Crystal record: Ti4FeCo5Ga2 (Amm2)

Ti4FeCo5Ga2 was derived from Zr2Fe3Ga (P63/mmc) by replacing Zr by Ti, then replacing 83.3% of the Fe by Co in an ordered pattern.

Method
Structure relaxed by PBE in the program VASP. Relaxed separately: the machine-learned potential SevenNet-0.

Computing times, on virtual CPUs of a shared server
Method | k-points | Work | Runs | Total CPU time
PBE (VASP) | 7×7×4 | 5 cells of 12 atoms, relaxed | 30 | 8.9 h
r2SCAN (VASP) | 7×7×4 | 5 cells of 12 atoms, fixed geometry | 5 | 11 h
SevenNet-0 | n/a | 5 cells of 12 atoms, relaxed, some with phonons and elastic constants | 230 | 2.9 min
This crystal was computed as one of a series. A total includes any relaxation, mostly from another method's geometry, and further runs for band edges, spin states, other properties or references, whose cells and meshes can differ.

The density of states is a broadened average over interpolated bands, and can be 20% or more from the value at the Fermi level itself. The spins were started parallel, and another order may lie lower.

Properties
Property | PBE | SevenNet-0
Formation energy (eV/atom) | −0.378 | −0.449
Spin moment per atom (μB) | 0.17 | n/a
Volume per atom (Å³) | 12.95 | 12.99
Bulk modulus (GPa) | n/a | 171
Density of states within 0.4 eV of E_F (states/eV per atom) | 1.24 | n/a

It has no band gap in PBE, and the states at the Fermi level are mainly Co d and Ti d.

Stability
At 0 K, SevenNet-0 finds no imaginary vibration in a supercell of 48 atoms. Its PBE energy of mixing from Ti2Fe3Ga and Ti2Co3Ga in the P63/mmc structure is +9 meV/atom.

Structure
The crystal is orthorhombic (Amm2). Its primitive cell in extended XYZ format, in Å:
12
Lattice="4.8438 -0.0217 0 -2.4407 4.2274 0 0 0 7.6095" pbc="T T T"
Co 3.588 0.72 1.902
Co 2.417 2.747 1.902
Co 1.259 0.727 1.902
Co -1.189 3.488 5.707
Co -0.014 1.454 5.707
Fe 1.104 3.455 5.707
Ga 0.01 0.006 3.793
Ga 0.01 0.006 0.012
Ti -0.009 2.813 3.299
Ti 2.424 1.4 4.248
Ti 2.424 1.4 7.166
Ti -0.009 2.813 0.505